Crystal record: La3Mo2WN6 (C2/m)

La3Mo2WN6 was derived from LaMoN2 (P4/mmm) by replacing 33.3% of the Mo by W in an ordered pattern.

How was it computed?
The geometry is from r2SCAN (our DFT code, 500 eV cutoff) under symmetry constraints. Values from the hybrid HSE06 (our DFT code) and PBEsol (our DFT code) follow a separate relaxation.

Computing times, on virtual CPUs of a shared AMD EPYC server
Method | k-points | One run
r2SCAN (our DFT code) | 7×7×5 | 2.1 min on 1 CPU
PBEsol (our DFT code) | 7×7×5 | 70 s on 1 CPU
LAK (VASP) | 7×7×5 | not given
HISS (our DFT code) | 7×7×5 | 2.8 min on 8 CPUs
HSE06 (our DFT code) | 7×7×5 | 3.3 min on 8 CPUs
PBEsol+DMFT (w2dynamics) | 8×8×6 | not given
One run is the wall time to compute the 12-atom cell from scratch, at fixed geometry with those k-points, plus any analysis of its bands, orbitals and charges, which differs between methods. DMFT's k-points and times are for primitive cells, which can have fewer atoms, and one run covers its bands and all the iterations of its loop.

HSE06 tends to make a metal's bands too wide and its moments too large, so a GGA is often nearer to measurement. The density of states is a broadened average over interpolated bands, and can be 20% or more from the value at the Fermi level itself.

What does the calculation predict?
Property | r2SCAN | HSE06 | PBEsol
Formation energy (eV/atom) | −1.178 | −1.018 | −1.150
Volume per atom (Å³) | 14.42 | 14.20 | 13.99
Bulk modulus (GPa) | 192 | 198 | 198
Density of states within 0.4 eV of E_F (states/eV per atom) | 0.32 | 0.26 | 0.34

It has no band gap in r2SCAN. It has none in HISS or HSE06 either. The machine-learned potential PET-OMAD-S disagrees on the bulk modulus, giving 128 GPa. Dynamical mean-field theory (PBEsol+DMFT in w2dynamics; U = 3.7 eV and J = 0.53 eV on Mo d; a static U of 6 eV on N p; no 4f states) describes the paramagnet at 600 K. Such results depend on U and J, and some true Mott insulators stay metals. The paramagnet is a Fermi liquid. It has a mass enhancement of 1.1 and no large unscreened d moment.

What is known of its stability?
At 0 K, PBEsol finds no imaginary vibration at the zone centre, though the machine-learned potential PET-OMAD-S finds it unstable, with imaginary vibration at the zone centre (down to 64i cm⁻¹). Its r2SCAN energy of mixing from LaMoN2 and LaWN2 in the P4/mmm structure is −5 meV/atom.

Where are the atoms?
{"space_group": "C2/m (No. 12)", "abc_angstrom": [9.091, 5.713, 6.717], "angles": [90, 97.21, 90], "sites": [["N", "8j", 0.0828, 0.2478, 0.335], ["N", "4e", 0.25, 0.25, 0], ["W", "2c", 0, 0, 0.5], ["Mo", "4i", 0.6682, 0, 0.1645], ["La", "4i", 0.3338, 0, 0.3335], ["La", "2a", 0, 0, 0]]}